Relaxed structures: Cu2ZnSnS4

In Cu2ZnSnS4, one S atom in 16 (site 3 of 3) was replaced by P, Cl or As. All runs used one cell of 32 atoms, in which the atoms and the lattice relaxed.

P substituting for S (site 3 of 3) in Cu2ZnSnS4 (Pmn21), 1 in 16, relaxed in r2SCAN:
32
Lattice="-0.0121 6.6194 6.3275 0.0126 -6.5991 6.3063 7.6119 -0.0042 6.3172" pbc="T T T"
Cu 1.905 1.132 3.2
S 1.856 -1.032 4.018
Sn 0.017 -4.392 6.317
Cu 1.924 -1.127 6.316
Cu 5.714 -1.123 6.309
Sn -0.001 2.236 6.319
Zn 3.809 2.209 6.309
S 3.828 -2.193 7.037
S 1.962 -5.568 7.214
S 1.951 1.032 7.164
S 5.655 1.024 7.176
S -0.006 4.521 7.167
Zn 0.066 -2.155 9.484
Sn 3.71 -2.157 9.514
Zn 7.599 -2.192 9.497
Cu 1.897 1.096 9.466
Cu 5.709 1.105 9.479
Sn 3.808 4.399 9.51
S 0.002 2.2 10.195
S 7.596 2.175 10.194
S 3.85 -4.497 10.283
S 5.764 -1.039 10.318
S 3.797 2.094 10.304
S 5.76 5.577 10.344
P 1.795 -0.939 10.397
Cu 1.917 -1.088 12.61
Cu 5.698 -1.115 12.607
Zn 3.802 2.209 12.66
S 3.803 -2.164 13.372
S 7.606 -2.105 13.437
S 5.664 1.027 13.489
Cu 5.729 1.113 15.787

P substituting for S (site 3 of 3) in Cu2ZnSnS4 (Pmn21), 1 in 16, relaxed in PBEsol:
32
Lattice="-0.0122 6.5648 6.283 0.013 -6.5432 6.2603 7.5584 -0.0037 6.2722" pbc="T T T"
Cu 1.892 1.122 3.178
S 1.833 -1.008 4.001
Sn 0.018 -4.353 6.27
Cu 1.91 -1.117 6.269
Cu 5.675 -1.11 6.265
Sn 0 2.22 6.272
Zn 3.781 2.189 6.263
S 3.801 -2.166 6.964
S 1.949 1.005 7.124
S 5.602 1 7.138
S -0.007 4.512 7.116
S 1.961 -5.537 7.174
Zn 7.546 -2.171 9.429
Zn 0.065 -2.142 9.411
Sn 3.678 -2.139 9.446
Cu 1.883 1.105 9.388
Cu 5.666 1.097 9.411
Sn 3.787 4.361 9.444
S 7.543 2.148 10.095
S 0.001 2.173 10.096
S 3.824 -4.484 10.205
S 3.768 2.047 10.228
S 5.731 -1.015 10.257
P 1.77 -0.912 10.338
S 5.74 5.547 10.284
Cu 1.904 -1.076 12.543
Cu 5.66 -1.103 12.52
Zn 3.776 2.188 12.567
S 3.776 -2.136 13.252
S 7.553 -2.058 13.34
S 5.613 1.003 13.404
Cu 5.689 1.103 15.672

Cl substituting for S (site 3 of 3) in Cu2ZnSnS4 (Pmn21), 1 in 16, spin-polarized, relaxed in r2SCAN:
32
Lattice="-0.0651 6.6359 6.3228 -0.0075 -6.6124 6.298 7.6694 -0.0216 6.2662" pbc="T T T"
Cu 1.949 1.128 3.17
S 0.021 2.181 3.891
S 1.847 -1.043 4.005
Cu 5.76 -1.126 6.237
Sn 0.014 -4.397 6.316
Cu 1.968 -1.153 6.311
Sn -0.022 2.212 6.341
Zn 3.849 2.173 6.273
S 3.892 -2.223 6.931
S 0.007 -2.097 7.143
S 1.964 1.021 7.145
S 5.725 1.009 7.126
S 1.999 -5.554 7.167
Sn 3.794 -2.205 9.448
Zn 7.638 -2.199 9.446
Cu 5.781 1.087 9.42
Cu 1.84 1.414 9.361
Sn 3.702 4.369 9.449
S 3.832 2.054 10.237
S 3.887 -4.576 10.256
S 5.846 -1.028 10.298
S 5.666 5.56 10.265
Cl 1.388 -0.851 10.46
Cu 5.75 -1.151 12.568
Zn 3.811 2.199 12.592
Cu 1.86 -1.104 12.913
S 3.811 -2.19 13.286
S 5.674 1.004 13.423
S 7.583 4.489 13.421
Zn 7.433 -2.274 15.716
Cu 5.699 1.093 15.711
S 7.575 2.211 16.455

Cl substituting for S (site 3 of 3) in Cu2ZnSnS4 (Pmn21), 1 in 16, spin-polarized, relaxed in PBEsol:
32
Lattice="-0.0619 6.5851 6.2772 -0.0075 -6.5605 6.2513 7.6085 -0.0192 6.2219" pbc="T T T"
Cu 1.932 1.121 3.15
S 0.024 2.153 3.84
S 1.807 -1.012 3.989
Cu 5.718 -1.114 6.194
Zn 3.824 2.155 6.231
Sn 0.019 -4.361 6.269
Cu 1.947 -1.143 6.264
Sn -0.014 2.196 6.298
S 3.858 -2.194 6.857
S 2.001 -5.527 7.129
S 0.009 -2.051 7.085
S 1.969 0.994 7.105
S 5.673 0.985 7.089
Cu 1.835 1.387 9.301
Sn 3.734 -2.182 9.386
Zn 7.567 -2.178 9.376
Cu 5.736 1.085 9.357
Sn 3.666 4.339 9.383
S 3.857 -4.565 10.183
S 5.797 -1.001 10.237
S 3.81 2.015 10.162
S 5.637 5.537 10.203
Cl 1.39 -0.829 10.394
Cu 5.706 -1.138 12.483
Zn 3.784 2.185 12.499
Cu 1.851 -1.098 12.796
S 3.787 -2.164 13.165
S 5.62 0.983 13.338
S 7.525 4.485 13.322
Zn 7.375 -2.255 15.598
Cu 5.661 1.09 15.597
S 7.519 2.188 16.311

As substituting for S (site 3 of 3) in Cu2ZnSnS4 (Pmn21), 1 in 16, relaxed in r2SCAN:
32
Lattice="-0.0096 6.6343 6.3451 0.0146 -6.6014 6.3106 7.6478 0.0025 6.3309" pbc="T T T"
Cu 1.921 1.139 3.225
S 1.865 -1.035 4.026
Sn 0.019 -4.396 6.32
Cu 1.939 -1.128 6.33
Cu 5.742 -1.119 6.316
Zn 3.837 2.217 6.318
S 3.854 -2.193 7.036
S 1.975 -5.547 7.24
S 1.964 1.044 7.161
S 5.686 1.029 7.187
Cu 1.912 1.224 9.433
Zn 0.017 -2.188 9.464
Sn 3.758 -2.17 9.516
Zn 7.639 -2.18 9.518
Cu 5.737 1.108 9.492
Sn 3.826 4.417 9.539
S 7.629 2.168 10.215
S 3.882 -4.506 10.296
S 5.801 -1.035 10.333
S 3.828 2.107 10.324
As 1.78 -0.906 10.436
S 5.783 5.586 10.366
Cu 5.726 -1.102 12.623
Zn 3.828 2.22 12.685
Sn 7.645 2.246 12.659
Cu 1.935 -1.072 12.757
S 3.837 -2.16 13.404
S 7.64 -2.099 13.442
S 5.697 1.038 13.51
S 7.633 4.531 13.518
Cu 5.764 1.119 15.809
S 7.642 2.218 16.541

As substituting for S (site 3 of 3) in Cu2ZnSnS4 (Pmn21), 1 in 16, relaxed in PBEsol:
32
Lattice="-0.0115 6.5774 6.3005 0.0169 -6.5458 6.2674 7.5939 -0.0006 6.2873" pbc="T T T"
Cu 1.909 1.127 3.205
S 1.842 -1.013 4.011
Sn 0.022 -4.36 6.273
Cu 1.925 -1.12 6.286
Cu 5.703 -1.109 6.275
Sn -0.001 2.227 6.282
Zn 3.81 2.194 6.272
S 3.826 -2.168 6.965
S 1.962 1.016 7.12
S 1.976 -5.517 7.205
S 5.632 1.002 7.15
Zn 0.013 -2.177 9.39
Cu 5.694 1.097 9.425
Cu 1.896 1.228 9.359
Sn 3.726 -2.154 9.45
Zn 7.584 -2.161 9.453
Sn 3.803 4.374 9.474
S 7.577 2.136 10.118
S 3.859 -4.496 10.221
S 3.799 2.053 10.249
S 5.767 -1.014 10.275
S 5.763 5.551 10.308
As 1.753 -0.881 10.382
Cu 5.687 -1.096 12.54
Zn 3.802 2.195 12.593
Cu 1.923 -1.066 12.693
S 3.812 -2.136 13.288
S 7.588 -2.056 13.346
S 5.645 1.01 13.427
S 7.576 4.518 13.426
Cu 5.724 1.104 15.698
S 7.586 2.186 16.399
